Relaxed structures: Zn4Te3S

A uniaxial stress strained Zn4Te3S along [010]. Positive strain is tensile. Indices refer to the conventional cell of the ordered crystal (Cm). On the hexagonal axes of the simpler crystal in which S and Te aren't told apart, [010] is of the type <11-20>. The atoms and the rest of the lattice relaxed, so that the only stress is the imposed one.

Zn4Te3S (Cm), relaxed in PBEsol (VASP):
{"group": "Cm", "cell": {"a": 15.452, "b": 4.167, "c": 7.193, "beta": 117.68}, "sites": [["S", "2a", 0.188, 0.5, 0.0223], ["Te", "2a", 0.1878, 0, 0.5178], ["Te", "2a", 0.4313, 0, 0.0974], ["Te", "2a", 0.4411, 0.5, 0.6126], ["Zn", "2a", 0.0152, 0.5, 0.8522], ["Zn", "2a", 0.2392, 0, 0.9253], ["Zn", "2a", 0.2481, 0.5, 0.3911], ["Zn", "2a", 0.4993, 0.5, 0.3313]]}

Zn4Te3S (Cm), +1% uniaxial strain along [010], relaxed in PBEsol (VASP):
{"group": "Cm", "cell": {"a": 15.413, "b": 4.209, "c": 7.165, "beta": 117.6}, "sites": [["S", "2a", 0.1882, 0.5, 0.0207], ["Te", "2a", 0.1879, 0, 0.5157], ["Te", "2a", 0.4316, 0, 0.0999], ["Te", "2a", 0.4413, 0.5, 0.6152], ["Zn", "2a", 0.0151, 0.5, 0.8523], ["Zn", "2a", 0.2391, 0, 0.9243], ["Zn", "2a", 0.2479, 0.5, 0.3905], ["Zn", "2a", 0.4989, 0.5, 0.3313]]}

Zn4Te3S (Cm), +2% uniaxial strain along [010], relaxed in PBEsol (VASP):
{"group": "Cm", "cell": {"a": 15.373, "b": 4.251, "c": 7.137, "beta": 117.52}, "sites": [["S", "2a", 0.1884, 0.5, 0.019], ["Te", "2a", 0.188, 0, 0.5134], ["Te", "2a", 0.4318, 0, 0.1025], ["Te", "2a", 0.4415, 0.5, 0.618], ["Zn", "2a", 0.0151, 0.5, 0.8526], ["Zn", "2a", 0.239, 0, 0.9232], ["Zn", "2a", 0.2478, 0.5, 0.3897], ["Zn", "2a", 0.4985, 0.5, 0.3315]]}

Zn4Te3S (Cm), +3% uniaxial strain along [010], relaxed in PBEsol (VASP):
{"group": "Cm", "cell": {"a": 15.332, "b": 4.293, "c": 7.107, "beta": 117.44}, "sites": [["S", "2a", 0.1886, 0.5, 0.0172], ["Te", "2a", 0.1881, 0, 0.5111], ["Te", "2a", 0.432, 0, 0.1053], ["Te", "2a", 0.4417, 0.5, 0.6209], ["Zn", "2a", 0.015, 0.5, 0.8531], ["Zn", "2a", 0.2389, 0, 0.9218], ["Zn", "2a", 0.2477, 0.5, 0.3888], ["Zn", "2a", 0.4981, 0.5, 0.3318]]}

Zn4Te3S (Cm), +3% uniaxial strain along [010], other dimensions held, relaxed in PBEsol (VASP):
{"group": "Cm", "cell": {"a": 15.451, "b": 4.293, "c": 7.194, "beta": 117.68}, "sites": [["S", "2a", 0.1883, 0.5, 0.0191], ["Te", "2a", 0.1881, 0, 0.5134], ["Te", "2a", 0.4324, 0, 0.1035], ["Te", "2a", 0.4416, 0.5, 0.6178], ["Zn", "2a", 0.0147, 0.5, 0.8519], ["Zn", "2a", 0.2394, 0, 0.9231], ["Zn", "2a", 0.2473, 0.5, 0.3893], ["Zn", "2a", 0.4983, 0.5, 0.3318]]}
